Crystal record: H6FeO3F3 (R3m)

H6FeO3F3 was built from H6VO3F3 (R3m) by replacing V by Fe. Relaxed with PBEsol (Quantum ESPRESSO) in place of PBEsol (VASP), this cell has proportions that differ by 8%, so its geometry is uncertain.

How was it computed?
PBEsol: plane-wave DFT (VASP), gave the structure
HSE06: hybrid DFT (VASP), at the PBEsol geometry
PET-OMat-S: machine-learned potential, relaxed for itself

Computing times, on virtual CPUs of a shared Intel Xeon server
Method | k-points | One run
PBEsol (VASP) | 7×7×7 | not given
r2SCAN (VASP) | 7×7×7 | not given
HSE06 (VASP) | 6×6×6 | not given
PET-OMat-S | n/a | under 1 s on 1 CPU
PBEsol+DMFT (w2dynamics) | 8×8×8 | 6.3 min on 8 CPUs
One run is the wall time to compute the 13-atom cell from scratch, at fixed geometry with those k-points, plus any analysis of its bands, orbitals and charges, which differs between methods. HSE06 (VASP) takes its exact exchange from every second k-point along each axis. DMFT's k-points and times are for primitive cells, which can have fewer atoms, and one run covers its bands and all the iterations of its loop.

Optical values are for the mean permittivity over polarisations, from direct transitions, broadened by 0.1 eV or more, and lack excitons, local fields and phonons. They have a k-mesh of their own (10×10×10), which can leave them a few per cent off. For HSE06 they come from the transitions of PBEsol, all moved by the difference between the direct gaps, which can jump by a few tenths of an eV where that gap changes its k-point or its bands. The onset of absorption is not the band gap. In tests on known crystals, it was typically 23% too low in PBEsol and 8% too low in r2SCAN, but 9% too high with the hybrid HSE06. Where d or f shells are partly filled, semilocal DFT can put their empty levels several eV too low, or make an insulator a metal, and the spectrum is then far off. In tests on transparent crystals, the index at 589 nm was typically 11% too high in PBEsol and 6% too high in r2SCAN, and 3 or 4% off with the hybrid HSE06. Bulk H6FeO3F3 was computed with parallel spins. At its relaxed geometry under PBEsol, one antiparallel start ends about 20 meV per magnetic atom lower, so the moment, gap and stability given are not the ground state's. A review of the runs doubts the onset of strong absorption (10 per μm) and reflectance at 589 nm from HSE06 (VASP), as the result may have an error that comes from the set-up or the analysis.

Where are the atoms?
Trigonal, R3m (No. 160, hexagonal axes), with a = 7.046 Å, c = 8.698 Å
H 18c (0.0559, 0.3498, 0.164)
O 9b (0.1359, 0.2718, 0.129)
F 9b (0.5346, 0.0693, 0.209)
Fe 3a (0, 0, 0.005)

Fe has 3 F at 1.97 and 3 O at 1.98 Å.

What does the calculation predict?
Property | PBEsol | HSE06 | PET-OMat-S
Band gap (eV) | 1.09 | 4.64 | n/a
Formation energy (eV/atom) | −1.457 | n/a | n/a
Spin moment per atom (μB) | 0.38 | 0.38 | n/a
Volume per atom (Å³) | 9.59 | n/a | 10.60
Onset of strong absorption (10 per μm), in eV | 2.42 | 5.83 | n/a
Reflectance at 589 nm (%) | 9.2 | 3.7 | n/a

In PBEsol the valence edge is mainly Fe d, F p and O p; the conduction edge is mainly Fe d. In Quantum ESPRESSO, PBEsol gives a band gap of 1.22 eV and a volume per atom of 9.91 Å³. Dynamical mean-field theory (PBEsol+DMFT in w2dynamics; U = 7.2 eV and J = 0.82 eV on Fe d; a static U of 12 eV on F p and 8 eV on O p) describes the paramagnet at 600 K. Such results depend on U and J, and a gap is typically 0.6 eV off. The paramagnet is an insulator, whose states are 49% Fe d just below the gap and 98% just above. It has a gap of about 5.7 eV and unscreened d moments of up to 4.8 μB.

What is known of its stability?
At 0 K, PET-OMat-S finds no imaginary vibration at the zone centre.